Relaxed structures: KHF2

A uniaxial stress strained KHF2 along [100]. Positive strain is tensile. Indices refer to the conventional cell of the ordered crystal (I4/mcm). The atoms and the rest of the lattice relaxed, so that the only stress is the imposed one.

KHF2 (I4/mcm), -0.75% uniaxial strain along [100], relaxed in LDA (VASP):
{"group": "Ibam", "cell": {"a": 5.421, "b": 5.479, "c": 6.519}, "sites": [["F", "8j", 0.1479, 0.3513, 0.5], ["H", "4d", 0, 0.5, 0], ["K", "4a", 0, 0, 0.25]]}

KHF2 (I4/mcm), +0.75% uniaxial strain along [100], relaxed in LDA (VASP):
{"group": "Ibam", "cell": {"a": 5.446, "b": 5.503, "c": 6.494}, "sites": [["F", "8j", 0.1473, 0.3519, 0], ["H", "4d", 0, 0.5, 0], ["K", "4a", 0, 0, 0.25]]}

KHF2 (I4/mcm), +1.5% uniaxial strain along [100], relaxed in LDA (VASP):
{"group": "Ibam", "cell": {"a": 5.43, "b": 5.544, "c": 6.481}, "sites": [["F", "8j", 0.1466, 0.3518, 0], ["H", "4d", 0, 0.5, 0], ["K", "4a", 0, 0, 0.25]]}

KHF2 (I4/mcm), +1.5% uniaxial strain along [100], other dimensions held, relaxed in LDA (VASP):
{"group": "Ibam", "cell": {"a": 5.462, "b": 5.544, "c": 6.507}, "sites": [["F", "8j", 0.1465, 0.3524, 0], ["H", "4d", 0, 0.5, 0], ["K", "4a", 0, 0, 0.25]]}
